Relaxed structures: SiO2

A uniaxial stress strained SiO2 along [0001]. Positive strain is tensile. The atoms and the rest of the lattice relaxed, so that the only stress is the imposed one.

SiO2 (P6222), +1% uniaxial strain along [0001], relaxed in PBEsol (GPAW):
{"group": "P6_222", "cell": {"a": 5.085, "c": 5.644}, "sites": [["O", "6j", 0.207, 0.4141, 0.5], ["Si", "3c", 0, 0.5, "2/3"]]}

SiO2 (P6222), +2% uniaxial strain along [0001], relaxed in PBEsol (GPAW):
{"group": "P6_222", "cell": {"a": 5.064, "c": 5.7}, "sites": [["O", "6j", 0.207, 0.414, 0.5], ["Si", "3c", 0, 0.5, "2/3"]]}

SiO2 (P6222), +3% uniaxial strain along [0001], relaxed in r2SCAN (VASP):
{"group": "P6_222", "cell": {"a": 4.999, "c": 5.711}, "sites": [["O", "6j", 0.2084, 0.4168, 0.5], ["Si", "3c", 0, 0.5, "2/3"]]}

SiO2 (P6222), +3% uniaxial strain along [0001], relaxed in PBEsol (GPAW):
{"group": "P6_222", "cell": {"a": 5.043, "c": 5.756}, "sites": [["O", "6j", 0.2069, 0.4139, 0.5], ["Si", "3c", 0, 0.5, "2/3"]]}

SiO2 (P6222), +3% uniaxial strain along [0001], other dimensions held, relaxed in r2SCAN (VASP):
{"group": "P6_222", "cell": {"a": 5.062, "c": 5.711}, "sites": [["O", "6j", 0.2106, 0.4211, 0.5], ["Si", "3c", 0, 0.5, "2/3"]]}

SiO2 (P6222), +3% uniaxial strain along [0001], other dimensions held, relaxed in PBEsol (GPAW):
{"group": "P6_222", "cell": {"a": 5.107, "c": 5.756}, "sites": [["O", "6j", 0.2094, 0.4187, 0.5], ["Si", "3c", 0, 0.5, "2/3"]]}
